Crystal record: Ir2AlIn (P-3m1)

Ir2AlIn was derived from RhIn (Pm-3m) by making a 3 + 3 superlattice of In and Al (111) planes, then replacing Rh by Ir.

r2SCAN: meta-GGA DFT (VASP), gave the structure
PBEsol: plane-wave DFT (VASP), relaxed for itself
MACE-MPA-0: machine-learned potential, relaxed for itself

Computing times, on virtual CPUs of a shared Intel Xeon server
Method | k-points | One run
r2SCAN (VASP) | 9×9×3 | not given
r2SCAN (GPAW) | 9×9×3 | 2.4 min on 8 CPUs
PBEsol (VASP) | 9×9×3 | not given
MS2 (VASP) | 9×9×3 | not given
r2SCAN-L (VASP) | 9×9×3 | not given
MACE-MPA-0 | n/a | under 1 s on 1 CPU
One run is the wall time to compute the 12-atom cell from scratch, at fixed geometry with those k-points, plus any analysis of its bands, orbitals and charges, which differs between methods.

The density of states is a broadened average over interpolated bands, and can be 20% or more from the value at the Fermi level itself.

Formation energy (eV/atom): r2SCAN gives −0.537, PBEsol gives −0.438, MACE-MPA-0 gives −0.451
Volume per atom (Å³): r2SCAN gives 15.27, PBEsol gives 15.10, MACE-MPA-0 gives 15.44
Bulk modulus (GPa): MACE-MPA-0 gives 199
Density of states within 0.4 eV of E_F (states/eV per atom): r2SCAN gives 0.39, PBEsol gives 0.41

It has no band gap in r2SCAN, and the states at the Fermi level are mainly Ir d.

At 0 K, MACE-MPA-0 finds no imaginary vibration in a supercell of 48 atoms.

The crystal is trigonal (P-3m1). Its primitive cell in extended XYZ format, in Å:
12
Lattice="2.198 -3.807 0 -2.198 -3.807 0 0 0 -10.9471" pbc="T T T"
Ir 0 0 -10.698
Ir 0 0 -5.722
Ir 0 -2.538 -3.861
Ir 0 -2.538 -9.012
Ir 0 -5.076 -1.613
Ir 0 -5.076 -7.408
Al 0 -5.076 -9.934
Al 0 0 -8.21
Al 0 -2.538 -6.486
In 0 -5.076 -4.641
In 0 0 -2.737
In 0 -2.538 -0.833